Relaxed structures: Pb2SnTiS6

Hydrostatic pressure was applied to Pb2SnTiS6. The atoms and the lattice relaxed at each pressure.

Pb2SnTiS6 (Amm2), unstable to distortion according to a learned potential, relaxed in PBEsol (Quantum ESPRESSO):
{"group": "Amm2", "cell": {"a": 8.117, "b": 7.29, "c": 9.199}, "sites": [["Pb", "4c", 0.2488, 0, 0.9202], ["S", "4c", 0.2455, 0, 0.5983], ["S", "4d", 0, 0.2406, 0.32], ["S", "4e", 0.5, 0.2348, 0.8071], ["Sn", "2b", 0.5, 0, 0.4557], ["Ti", "2a", 0, 0, 0.467]]}

Pb2SnTiS6 (Amm2), at 1 GPa, relaxed in PBEsol (Quantum ESPRESSO):
{"group": "Amm2", "cell": {"a": 8.215, "b": 7.209, "c": 8.722}, "sites": [["Pb", "4c", 0.2482, 0, 0.9295], ["S", "4c", 0.2452, 0, 0.5987], ["S", "4d", 0, 0.2431, 0.3119], ["S", "4e", 0.5, 0.2297, 0.8052], ["Sn", "2b", 0.5, 0, 0.4568], ["Ti", "2a", 0, 0, 0.4666]]}

Pb2SnTiS6 (Amm2), at 2 GPa, relaxed in PBEsol (Quantum ESPRESSO):
{"group": "Amm2", "cell": {"a": 9.473, "b": 6.918, "c": 6.97}, "sites": [["Pb", "4c", 0.2385, 0, 0.9528], ["S", "4c", 0.2391, 0, 0.5668], ["S", "4d", 0, 0.2422, 0.7745], ["S", "4e", 0.5, 0.2001, 0.8275], ["Sn", "2b", 0.5, 0, 0.5021], ["Ti", "2a", 0, 0, 0.4686]]}

Pb2SnTiS6 (Amm2), at 4 GPa, relaxed in PBEsol (Quantum ESPRESSO):
{"group": "Amm2", "cell": {"a": 9.447, "b": 6.893, "c": 6.767}, "sites": [["Pb", "4c", 0.2374, 0, 0.9615], ["S", "4c", 0.2395, 0, 0.5633], ["S", "4d", 0, 0.2402, 0.7689], ["S", "4e", 0.5, 0.1959, 0.831], ["Sn", "2b", 0.5, 0, 0.4983], ["Ti", "2a", 0, 0, 0.4664]]}
